Relaxed structures: Ni2AgAl3

In Ni2AgAl3, every Ag atom was replaced by Co, Cu, Rh or Pt. Each began in the structure of Ni2AgAl3, and the atoms and the lattice relaxed within its symmetry.

Ni2AgAl3 (P3m1), relaxed in PBEsol (our DFT code):
{"group": "P3m1", "cell": {"a": 2.78, "c": 12.297}, "sites": [["Ag", "1b", "1/3", "2/3", 0.1679], ["Al", "1a", 0, 0, 0.4906], ["Al", "1a", 0, 0, 0.9831], ["Al", "1b", "1/3", "2/3", 0.6811], ["Ni", "1c", "2/3", "1/3", 0.345], ["Ni", "1c", "2/3", "1/3", 0.8323]]}

Ni2AgAl3 (P3m1), relaxed in AM05 (VASP):
{"group": "P3m1", "cell": {"a": 2.775, "c": 12.316}, "sites": [["Ag", "1b", "1/3", "2/3", 0.168], ["Al", "1a", 0, 0, 0.4909], ["Al", "1a", 0, 0, 0.9834], ["Al", "1b", "1/3", "2/3", 0.6808], ["Ni", "1c", "2/3", "1/3", 0.3447], ["Ni", "1c", "2/3", "1/3", 0.8323]]}

Ni2AgAl3 (P3m1), relaxed in r2SCAN+rVV10 (our DFT code):
{"group": "P3m1", "cell": {"a": 2.771, "c": 12.339}, "sites": [["Ag", "1b", "1/3", "2/3", 0.1683], ["Al", "1a", 0, 0, 0.4915], ["Al", "1a", 0, 0, 0.9822], ["Al", "1b", "1/3", "2/3", 0.6804], ["Ni", "1c", "2/3", "1/3", 0.3461], ["Ni", "1c", "2/3", "1/3", 0.8315]]}

Ni2AgAl3 (P3m1), relaxed in mBEEF (VASP):
{"group": "P3m1", "cell": {"a": 2.787, "c": 12.248}, "sites": [["Ag", "1b", "1/3", "2/3", 0.1663], ["Al", "1a", 0, 0, 0.492], ["Al", "1a", 0, 0, 0.9815], ["Al", "1b", "1/3", "2/3", 0.6813], ["Ni", "1c", "2/3", "1/3", 0.3476], ["Ni", "1c", "2/3", "1/3", 0.8314]]}

Ni2AgAl3 (P3m1), relaxed in HSE06 (our DFT code):
{"group": "P3m1", "cell": {"a": 2.8, "c": 12.335}, "sites": [["Ag", "1b", "1/3", "2/3", 0.1681], ["Al", "1a", 0, 0, 0.4907], ["Al", "1a", 0, 0, 0.9797], ["Al", "1b", "1/3", "2/3", 0.6812], ["Ni", "1c", "2/3", "1/3", 0.3491], ["Ni", "1c", "2/3", "1/3", 0.8312]]}

Ni2AgAl3 (P3m1), relaxed in HSE03 (our DFT code):
{"group": "P3m1", "cell": {"a": 2.802, "c": 12.346}, "sites": [["Ag", "1b", "1/3", "2/3", 0.1681], ["Al", "1a", 0, 0, 0.4907], ["Al", "1a", 0, 0, 0.9798], ["Al", "1b", "1/3", "2/3", 0.6811], ["Ni", "1c", "2/3", "1/3", 0.349], ["Ni", "1c", "2/3", "1/3", 0.8312]]}

Ni2CoAl3 (P3m1), spin-polarized, relaxed in PBEsol (our DFT code):
{"group": "P3m1", "cell": {"a": 2.687, "c": 11.929}, "sites": [["Al", "1a", 0, 0, 0.0024], ["Al", "1a", 0, 0, 0.4834], ["Al", "1b", "1/3", "2/3", 0.6822], ["Co", "1b", "1/3", "2/3", 0.1657], ["Ni", "1c", "2/3", "1/3", 0.3254], ["Ni", "1c", "2/3", "1/3", 0.8409]]}

Ni2CoAl3 (P3m1), spin-polarized, relaxed in AM05 (VASP):
{"group": "P3m1", "cell": {"a": 2.684, "c": 11.936}, "sites": [["Al", "1a", 0, 0, 0.0024], ["Al", "1a", 0, 0, 0.4836], ["Al", "1b", "1/3", "2/3", 0.6819], ["Co", "1b", "1/3", "2/3", 0.1659], ["Ni", "1c", "2/3", "1/3", 0.3252], ["Ni", "1c", "2/3", "1/3", 0.8409]]}

Ni2CoAl3 (P3m1), spin-polarized, relaxed in r2SCAN+rVV10 (our DFT code):
{"group": "P3m1", "cell": {"a": 2.689, "c": 11.971}, "sites": [["Al", "1a", 0, 0, 0.0001], ["Al", "1a", 0, 0, 0.4848], ["Al", "1b", "1/3", "2/3", 0.6814], ["Co", "1b", "1/3", "2/3", 0.1665], ["Ni", "1c", "2/3", "1/3", 0.3275], ["Ni", "1c", "2/3", "1/3", 0.8398]]}

Ni2CoAl3 (P3m1), spin-polarized, relaxed in mBEEF (VASP):
{"group": "P3m1", "cell": {"a": 2.713, "c": 11.901}, "sites": [["Al", "1a", 0, 0, 0.4846], ["Al", "1a", 0, 0, 0.998], ["Al", "1b", "1/3", "2/3", 0.6826], ["Co", "1b", "1/3", "2/3", 0.1662], ["Ni", "1c", "2/3", "1/3", 0.3289], ["Ni", "1c", "2/3", "1/3", 0.8397]]}

Ni2CoAl3 (P3m1), spin-polarized, relaxed in HSE06 (our DFT code):
{"group": "P3m1", "cell": {"a": 2.747, "c": 11.956}, "sites": [["Al", "1a", 0, 0, 0.4846], ["Al", "1a", 0, 0, 0.9951], ["Al", "1b", "1/3", "2/3", 0.6827], ["Co", "1b", "1/3", "2/3", 0.1677], ["Ni", "1c", "2/3", "1/3", 0.3315], ["Ni", "1c", "2/3", "1/3", 0.8385]]}

Ni2CoAl3 (P3m1), spin-polarized, relaxed in HSE03 (our DFT code):
{"group": "P3m1", "cell": {"a": 2.747, "c": 11.969}, "sites": [["Al", "1a", 0, 0, 0.4846], ["Al", "1a", 0, 0, 0.9953], ["Al", "1b", "1/3", "2/3", 0.6825], ["Co", "1b", "1/3", "2/3", 0.1676], ["Ni", "1c", "2/3", "1/3", 0.3315], ["Ni", "1c", "2/3", "1/3", 0.8385]]}

Ni2CuAl3 (P3m1), relaxed in PBEsol (our DFT code):
{"group": "P3m1", "cell": {"a": 2.718, "c": 11.964}, "sites": [["Al", "1a", 0, 0, 0.4841], ["Al", "1a", 0, 0, 0.9975], ["Al", "1b", "1/3", "2/3", 0.6813], ["Cu", "1b", "1/3", "2/3", 0.1675], ["Ni", "1c", "2/3", "1/3", 0.3309], ["Ni", "1c", "2/3", "1/3", 0.8387]]}

Ni2CuAl3 (P3m1), relaxed in AM05 (VASP):
{"group": "P3m1", "cell": {"a": 2.715, "c": 11.987}, "sites": [["Al", "1a", 0, 0, 0.4845], ["Al", "1a", 0, 0, 0.9973], ["Al", "1b", "1/3", "2/3", 0.681], ["Cu", "1b", "1/3", "2/3", 0.1677], ["Ni", "1c", "2/3", "1/3", 0.331], ["Ni", "1c", "2/3", "1/3", 0.8384]]}

Ni2CuAl3 (P3m1), relaxed in r2SCAN+rVV10 (our DFT code):
{"group": "P3m1", "cell": {"a": 2.708, "c": 11.979}, "sites": [["Al", "1a", 0, 0, 0.4849], ["Al", "1a", 0, 0, 0.9972], ["Al", "1b", "1/3", "2/3", 0.6808], ["Cu", "1b", "1/3", "2/3", 0.1676], ["Ni", "1c", "2/3", "1/3", 0.3314], ["Ni", "1c", "2/3", "1/3", 0.8382]]}

Ni2CuAl3 (P3m1), relaxed in mBEEF (VASP):
{"group": "P3m1", "cell": {"a": 2.725, "c": 11.882}, "sites": [["Al", "1a", 0, 0, 0.4848], ["Al", "1a", 0, 0, 0.9962], ["Al", "1b", "1/3", "2/3", 0.6814], ["Cu", "1b", "1/3", "2/3", 0.167], ["Ni", "1c", "2/3", "1/3", 0.3325], ["Ni", "1c", "2/3", "1/3", 0.8381]]}

Ni2CuAl3 (P3m1), relaxed in HSE06 (our DFT code):
{"group": "P3m1", "cell": {"a": 2.741, "c": 11.979}, "sites": [["Al", "1a", 0, 0, 0.4841], ["Al", "1a", 0, 0, 0.9942], ["Al", "1b", "1/3", "2/3", 0.6817], ["Cu", "1b", "1/3", "2/3", 0.1676], ["Ni", "1c", "2/3", "1/3", 0.3349], ["Ni", "1c", "2/3", "1/3", 0.8375]]}

Ni2CuAl3 (P3m1), relaxed in HSE03 (our DFT code):
{"group": "P3m1", "cell": {"a": 2.742, "c": 11.99}, "sites": [["Al", "1a", 0, 0, 0.4841], ["Al", "1a", 0, 0, 0.9943], ["Al", "1b", "1/3", "2/3", 0.6817], ["Cu", "1b", "1/3", "2/3", 0.1675], ["Ni", "1c", "2/3", "1/3", 0.3348], ["Ni", "1c", "2/3", "1/3", 0.8375]]}

Ni2RhAl3 (P3m1), relaxed in PBEsol (our DFT code):
{"group": "P3m1", "cell": {"a": 2.739, "c": 12.036}, "sites": [["Al", "1a", 0, 0, 0.4864], ["Al", "1a", 0, 0, 0.9966], ["Al", "1b", "1/3", "2/3", 0.6829], ["Ni", "1c", "2/3", "1/3", 0.3349], ["Ni", "1c", "2/3", "1/3", 0.8384], ["Rh", "1b", "1/3", "2/3", 0.1608]]}

Ni2RhAl3 (P3m1), relaxed in AM05 (VASP):
{"group": "P3m1", "cell": {"a": 2.734, "c": 12.052}, "sites": [["Al", "1a", 0, 0, 0.4866], ["Al", "1a", 0, 0, 0.9967], ["Al", "1b", "1/3", "2/3", 0.6827], ["Ni", "1c", "2/3", "1/3", 0.3345], ["Ni", "1c", "2/3", "1/3", 0.8385], ["Rh", "1b", "1/3", "2/3", 0.161]]}

Ni2RhAl3 (P3m1), relaxed in r2SCAN+rVV10 (our DFT code):
{"group": "P3m1", "cell": {"a": 2.733, "c": 12.042}, "sites": [["Al", "1a", 0, 0, 0.4871], ["Al", "1a", 0, 0, 0.9964], ["Al", "1b", "1/3", "2/3", 0.6824], ["Ni", "1c", "2/3", "1/3", 0.3355], ["Ni", "1c", "2/3", "1/3", 0.8381], ["Rh", "1b", "1/3", "2/3", 0.1606]]}

Ni2RhAl3 (P3m1), relaxed in mBEEF (VASP):
{"group": "P3m1", "cell": {"a": 2.742, "c": 11.973}, "sites": [["Al", "1a", 0, 0, 0.4871], ["Al", "1a", 0, 0, 0.9962], ["Al", "1b", "1/3", "2/3", 0.6835], ["Ni", "1c", "2/3", "1/3", 0.3358], ["Ni", "1c", "2/3", "1/3", 0.8383], ["Rh", "1b", "1/3", "2/3", 0.1592]]}

Ni2RhAl3 (P3m1), relaxed in HSE06 (our DFT code):
{"group": "P3m1", "cell": {"a": 2.752, "c": 11.993}, "sites": [["Al", "1a", 0, 0, 0.4854], ["Al", "1a", 0, 0, 0.9967], ["Al", "1b", "1/3", "2/3", 0.6844], ["Ni", "1c", "2/3", "1/3", 0.3365], ["Ni", "1c", "2/3", "1/3", 0.8388], ["Rh", "1b", "1/3", "2/3", 0.1582]]}

Ni2RhAl3 (P3m1), relaxed in HSE03 (our DFT code):
{"group": "P3m1", "cell": {"a": 2.754, "c": 12.003}, "sites": [["Al", "1a", 0, 0, 0.4855], ["Al", "1a", 0, 0, 0.9967], ["Al", "1b", "1/3", "2/3", 0.6843], ["Ni", "1c", "2/3", "1/3", 0.3364], ["Ni", "1c", "2/3", "1/3", 0.8388], ["Rh", "1b", "1/3", "2/3", 0.1583]]}

Ni2PtAl3 (P3m1), relaxed in r2SCAN (our DFT code):
{"group": "P3m1", "cell": {"a": 2.771, "c": 12.095}, "sites": [["Al", "1a", 0, 0, 0.4887], ["Al", "1a", 0, 0, 0.9914], ["Al", "1b", "1/3", "2/3", 0.6827], ["Ni", "1c", "2/3", "1/3", 0.3395], ["Ni", "1c", "2/3", "1/3", 0.8367], ["Pt", "1b", "1/3", "2/3", 0.1609]]}

Ni2PtAl3 (P3m1), relaxed in PBEsol (our DFT code):
{"group": "P3m1", "cell": {"a": 2.769, "c": 12.063}, "sites": [["Al", "1a", 0, 0, 0.4882], ["Al", "1a", 0, 0, 0.9916], ["Al", "1b", "1/3", "2/3", 0.683], ["Ni", "1c", "2/3", "1/3", 0.3386], ["Ni", "1c", "2/3", "1/3", 0.837], ["Pt", "1b", "1/3", "2/3", 0.1615]]}

Ni2PtAl3 (P3m1), relaxed in AM05 (VASP):
{"group": "P3m1", "cell": {"a": 2.762, "c": 12.084}, "sites": [["Al", "1a", 0, 0, 0.4884], ["Al", "1a", 0, 0, 0.9919], ["Al", "1b", "1/3", "2/3", 0.6828], ["Ni", "1c", "2/3", "1/3", 0.3382], ["Ni", "1c", "2/3", "1/3", 0.837], ["Pt", "1b", "1/3", "2/3", 0.1617]]}

Ni2PtAl3 (P3m1), relaxed in r2SCAN+rVV10 (our DFT code):
{"group": "P3m1", "cell": {"a": 2.763, "c": 12.074}, "sites": [["Al", "1a", 0, 0, 0.4887], ["Al", "1a", 0, 0, 0.9915], ["Al", "1b", "1/3", "2/3", 0.6826], ["Ni", "1c", "2/3", "1/3", 0.3392], ["Ni", "1c", "2/3", "1/3", 0.8368], ["Pt", "1b", "1/3", "2/3", 0.1612]]}

Ni2PtAl3 (P3m1), relaxed in mBEEF (VASP):
{"group": "P3m1", "cell": {"a": 2.761, "c": 11.993}, "sites": [["Al", "1a", 0, 0, 0.4885], ["Al", "1a", 0, 0, 0.992], ["Al", "1b", "1/3", "2/3", 0.6834], ["Ni", "1c", "2/3", "1/3", 0.3385], ["Ni", "1c", "2/3", "1/3", 0.8371], ["Pt", "1b", "1/3", "2/3", 0.1606]]}

Ni2PtAl3 (P3m1), relaxed in HSE06 (our DFT code):
{"group": "P3m1", "cell": {"a": 2.785, "c": 12.025}, "sites": [["Al", "1a", 0, 0, 0.4871], ["Al", "1a", 0, 0, 0.9917], ["Al", "1b", "1/3", "2/3", 0.6843], ["Ni", "1c", "2/3", "1/3", 0.34], ["Ni", "1c", "2/3", "1/3", 0.8375], ["Pt", "1b", "1/3", "2/3", 0.1594]]}

Ni2PtAl3 (P3m1), relaxed in HSE03 (our DFT code):
{"group": "P3m1", "cell": {"a": 2.787, "c": 12.032}, "sites": [["Al", "1a", 0, 0, 0.4873], ["Al", "1a", 0, 0, 0.9917], ["Al", "1b", "1/3", "2/3", 0.6841], ["Ni", "1c", "2/3", "1/3", 0.34], ["Ni", "1c", "2/3", "1/3", 0.8374], ["Pt", "1b", "1/3", "2/3", 0.1595]]}

Ni2CuAl3 (P3m1), held on the lattice of Ni2AgAl3, relaxed in r2SCAN (our DFT code):
{"group": "P3m1", "cell": {"a": 2.779, "c": 12.369}, "sites": [["Al", "1a", 0, 0, 0.483], ["Al", "1a", 0, 0, 0.9959], ["Al", "1b", "1/3", "2/3", 0.6829], ["Cu", "1b", "1/3", "2/3", 0.1676], ["Ni", "1c", "2/3", "1/3", 0.3322], ["Ni", "1c", "2/3", "1/3", 0.8385]]}

Ni2CuAl3 (P3m1), held on the lattice of Ni2AgAl3, relaxed in PBEsol (our DFT code):
{"group": "P3m1", "cell": {"a": 2.78, "c": 12.297}, "sites": [["Al", "1a", 0, 0, 0.4819], ["Al", "1a", 0, 0, 0.9968], ["Al", "1b", "1/3", "2/3", 0.6835], ["Cu", "1b", "1/3", "2/3", 0.1677], ["Ni", "1c", "2/3", "1/3", 0.3308], ["Ni", "1c", "2/3", "1/3", 0.8394]]}

Ni2CuAl3 (P3m1), held on the lattice of Ni2AgAl3, relaxed in AM05 (VASP):
{"group": "P3m1", "cell": {"a": 2.774, "c": 12.317}, "sites": [["Al", "1a", 0, 0, 0.4827], ["Al", "1a", 0, 0, 0.9964], ["Al", "1b", "1/3", "2/3", 0.6829], ["Cu", "1b", "1/3", "2/3", 0.1679], ["Ni", "1c", "2/3", "1/3", 0.3312], ["Ni", "1c", "2/3", "1/3", 0.8389]]}

Ni2CuAl3 (P3m1), held on the lattice of Ni2AgAl3, relaxed in r2SCAN+rVV10 (our DFT code):
{"group": "P3m1", "cell": {"a": 2.771, "c": 12.338}, "sites": [["Al", "1a", 0, 0, 0.4829], ["Al", "1a", 0, 0, 0.9962], ["Al", "1b", "1/3", "2/3", 0.6828], ["Cu", "1b", "1/3", "2/3", 0.1678], ["Ni", "1c", "2/3", "1/3", 0.3317], ["Ni", "1c", "2/3", "1/3", 0.8386]]}

Ni2CuAl3 (P3m1), held on the lattice of Ni2AgAl3, relaxed in mBEEF (VASP):
{"group": "P3m1", "cell": {"a": 2.787, "c": 12.251}, "sites": [["Al", "1a", 0, 0, 0.482], ["Al", "1a", 0, 0, 0.9954], ["Al", "1b", "1/3", "2/3", 0.6836], ["Cu", "1b", "1/3", "2/3", 0.1683], ["Ni", "1c", "2/3", "1/3", 0.3321], ["Ni", "1c", "2/3", "1/3", 0.8387]]}

Ni2CuAl3 (P3m1), held on the lattice of Ni2AgAl3, relaxed in HSE06 (our DFT code):
{"group": "P3m1", "cell": {"a": 2.8, "c": 12.334}, "sites": [["Al", "1a", 0, 0, 0.4827], ["Al", "1a", 0, 0, 0.9922], ["Al", "1b", "1/3", "2/3", 0.6834], ["Cu", "1b", "1/3", "2/3", 0.1677], ["Ni", "1c", "2/3", "1/3", 0.3365], ["Ni", "1c", "2/3", "1/3", 0.8374]]}

Ni2CuAl3 (P3m1), held on the lattice of Ni2AgAl3, relaxed in HSE03 (our DFT code):
{"group": "P3m1", "cell": {"a": 2.802, "c": 12.345}, "sites": [["Al", "1a", 0, 0, 0.4828], ["Al", "1a", 0, 0, 0.9924], ["Al", "1b", "1/3", "2/3", 0.6834], ["Cu", "1b", "1/3", "2/3", 0.1677], ["Ni", "1c", "2/3", "1/3", 0.3363], ["Ni", "1c", "2/3", "1/3", 0.8375]]}
